Relaxed structures: Mn5Fe

In Mn5Fe, a fraction x of the Fe atoms was replaced by Os. Every composition used one cell of 12 atoms with 2 of these sites, and the atoms and the lattice relaxed.

Mn5Fe (P1), relaxed in r2SCAN:
12
Lattice="1.117 1.2272 4.3457 -0.0004 4.898 0.0032 -5.8096 -2.4485 -0.0078" pbc="T T T"
Mn -5.802 0.001 0.002
Mn -5.802 2.45 0.004
Mn -3.45 0.001 0.484
Mn -3.451 2.45 0.485
Mn -1.556 1.224 1.446
Mn -1.556 3.673 1.447
Fe -4.995 -1.223 1.921
Fe -4.995 1.226 1.923
Mn -3.145 0.002 2.862
Mn -3.145 2.451 2.864
Mn -0.763 2.451 3.351
Mn -0.764 4.9 3.353

Mn5Fe (P1), relaxed in PBEsol:
12
Lattice="1.108 1.2261 4.3312 -0.0013 4.8917 0.0039 -5.7898 -2.4443 -0.0013" pbc="T T T"
Mn -5.788 -2.443 -0.001
Mn -5.789 0.003 0.001
Mn -3.432 0.001 0.488
Mn -3.433 2.447 0.49
Mn -1.557 1.225 1.441
Mn -1.558 3.671 1.443
Fe -4.98 -1.221 1.917
Fe -4.981 1.225 1.919
Mn -3.14 0.004 2.86
Mn -3.141 2.45 2.862
Mn -0.76 2.447 3.352
Mn -0.76 4.893 3.354

Mn5Fe (P1), relaxed in HSE06:
12
Lattice="1.1359 1.2151 4.3323 -0.0028 4.875 -0.0034 -5.7657 -2.4341 -0.0415" pbc="T T T"
Mn -5.728 0 0.018
Mn -5.73 2.437 0.016
Mn -3.47 0.005 0.397
Mn -3.471 2.443 0.395
Mn -1.506 1.217 1.471
Mn -1.508 3.654 1.47
Fe -4.961 -1.216 1.859
Fe -4.962 1.222 1.857
Mn -3.061 -0.002 2.894
Mn -3.062 2.435 2.892
Mn -0.777 2.438 3.256
Mn -0.779 4.876 3.254

Mn10FeOs (P1), relaxed in PBEsol:
12
Lattice="1.1251 1.2438 4.3842 0.0012 4.9679 0.0017 -5.8519 -2.4854 -0.0067" pbc="T T T"
Mn -0.014 4.935 0.013
Mn -3.464 2.469 0.441
Mn -3.418 0.016 0.487
Mn -1.622 1.246 1.43
Mn -1.573 3.718 1.465
Os -5.031 -1.239 1.93
Fe -5.031 1.24 1.931
Mn -3.132 0.024 2.932
Mn -3.124 2.462 2.918
Mn -0.759 2.519 3.433
Mn -0.8 4.94 3.398
Mn 1.097 3.754 4.339

Mn10FeOs (P1), relaxed in HSE06:
12
Lattice="1.1424 1.1728 4.377 0.0231 4.9242 -0.0719 -5.8689 -2.4892 0.0159" pbc="T T T"
Mn -0.052 4.789 -0.05
Mn -3.61 2.325 0.235
Mn -3.283 -0.031 0.617
Mn -1.562 3.612 1.405
Mn -1.61 1.292 1.455
Os -5.023 -1.285 1.937
Fe -5.054 1.181 1.887
Mn -3.08 2.401 2.818
Mn -3.161 0.011 2.959
Mn -0.894 4.887 3.233
Mn -0.59 2.541 3.558
Mn -4.672 1.157 4.276

Mn5Os (P1), relaxed in r2SCAN (doubtful):
12
Lattice="1.148 1.2811 4.4291 0.0011 5.1239 -0.0002 -5.8826 -2.5632 -0.0286" pbc="T T T"
Mn -3.404 0.004 0.416
Mn -3.404 2.566 0.416
Mn -1.642 1.276 1.469
Mn -1.642 3.838 1.469
Os -5.033 -1.28 1.903
Os -5.032 1.282 1.903
Mn -3.114 -0.004 2.991
Mn -3.113 2.558 2.991
Mn -0.768 2.566 3.45
Mn -0.768 5.128 3.45
Mn 1.075 1.279 4.402
Mn 1.076 3.841 4.402

Mn5Os (P1), relaxed in PBEsol:
12
Lattice="1.1373 1.2736 4.4206 0.0005 5.0913 0.0008 -5.8773 -2.5463 -0.0162" pbc="T T T"
Mn -3.417 0.002 0.43
Mn -3.417 2.548 0.43
Mn -1.635 1.27 1.465
Mn -1.635 3.816 1.465
Os -5.042 -1.272 1.92
Os -5.042 1.274 1.921
Mn -3.116 -0.002 2.976
Mn -3.116 2.544 2.976
Mn -0.779 2.548 3.455
Mn -0.779 5.094 3.455
Mn 1.082 1.273 4.395
Mn 1.082 3.818 4.395

Mn5Os (P1), relaxed in HSE06 (doubtful: it relaxed to a cell whose proportions differ from the given one's by over 8%):
12
Lattice="1.1703 1.359 4.3422 0.0005 5.4381 -0.0008 -5.5919 -2.7197 -0.1327" pbc="T T T"
Mn -2.984 0 0.326
Mn -2.984 2.72 0.326
Os -4.655 -1.361 1.647
Os -4.655 1.358 1.647
Mn -1.539 1.358 1.56
Mn -1.538 4.078 1.56
Mn -3.046 -0.002 3.038
Mn -3.046 2.717 3.038
Mn -0.71 2.718 3.204
Mn -0.71 5.437 3.204
Mn 0.946 1.36 4.271
Mn 0.946 4.079 4.271
